Tetragonal BAl2P2As from first principles

This crystal was derived from GaAl2P2As (I-4m2; itself made from AlP by substitution) by replacing Ga by B.

Method
We optimised the atoms and lattice with plane-wave PBEsol in Quantum ESPRESSO, keeping the symmetry. We then ran the hybrid HSE06 (VASP) on the result.

Computing times, on virtual CPUs of a shared server
Method | k-points | One run
PBEsol (Quantum ESPRESSO) | 6×6×6 | 2.5 min on 1 CPU
mBJ (VASP) | 6×6×6 | not given
HSE06 (VASP) | 3×3×3 | not given
One run is the wall time to compute the 6-atom cell from scratch, at fixed geometry with those k-points, plus any analysis of its bands, orbitals and charges, which differs between methods.

The formation energy's elemental references include orthorhombic P. For the thermal conductivity, force constants were fitted to randomly displaced supercells, with k-meshes of their own, for the phonons' Boltzmann equation with three-phonon, four-phonon and isotope scattering. The crystal is perfect, ordered and at its 0 K volume, and conduction by electrons is left out. With PBEsol, half of 51 measured crystals came within a fifth and nine in ten within a factor of 1.7, not counting the softest and most anharmonic, for which no value is given. A random alloy can conduct several times less than an ordered one. A learned potential lacks long-range dipole forces, and is typically 10 to 25% from DFT.

Structure
data_BAl2P2As
_symmetry_space_group_name_H-M 'I-4m2'
_symmetry_Int_Tables_number 119
_cell_length_a 3.642
_cell_length_b 3.642
_cell_length_c 16.243
_cell_angle_alpha 90
_cell_angle_beta 90
_cell_angle_gamma 90
loop_
_atom_site_label
_atom_site_fract_x
_atom_site_fract_y
_atom_site_fract_z
Al1 0 0 0.3446
P1 0.5 0 0.0651
B1 0 0 0
As1 0 0.5 0.25

Properties
Property | Method and value
Band gap (eV) | PBEsol gives 0.56, HSE06 gives 1.47
Formation energy (eV/atom) | PBEsol gives −0.224
Volume per atom (Å³) | PBEsol gives 17.95
Mean lattice thermal conductivity at 300 K (W/(m K)) | PBEsol gives 24.2

In PBEsol the gap is indirect; the valence edge is mainly P p and As p; the conduction edge is mainly B p and P s.

Stability
At 0 K, PBEsol finds no imaginary vibration at the zone centre.